Relaxed structures: AlAs

One point defect at a time was put into AlAs: Al vacancy; As-on-Al antisite; As vacancy. The perfect cell has 54 atoms. Its lattice was held, and the atoms relaxed.

A neutral Al vacancy in AlAs (Fm-3m), 54-atom cell, relaxed in r2SCAN:
{"group": "Fm-3m", "cell": {"a": 15.779}, "sites": [["Al", "24e", 0, 0, 0.3325], ["Al", "32f", 0.1665, 0.1665, 0.3335], ["Al", "48h", 0, 0.1637, 0.1637], ["As", "4b", 0, 0, 0.5], ["As", "24e", 0, 0, 0.1719], ["As", "32f", 0.1672, 0.1672, 0.1672], ["As", "48i", 0, 0.1683, 0.3317]]}

A neutral Al vacancy in AlAs (Fm-3m), 54-atom cell, relaxed in PBEsol:
{"group": "Fm-3m", "cell": {"a": 15.741}, "sites": [["Al", "24e", 0, 0, 0.3318], ["Al", "32f", 0.1664, 0.1664, 0.3336], ["Al", "48h", 0, 0.1641, 0.1641], ["As", "4b", 0, 0, 0.5], ["As", "24e", 0, 0, 0.1693], ["As", "32f", 0.1672, 0.1672, 0.1672], ["As", "48i", 0, 0.168, 0.332]]}
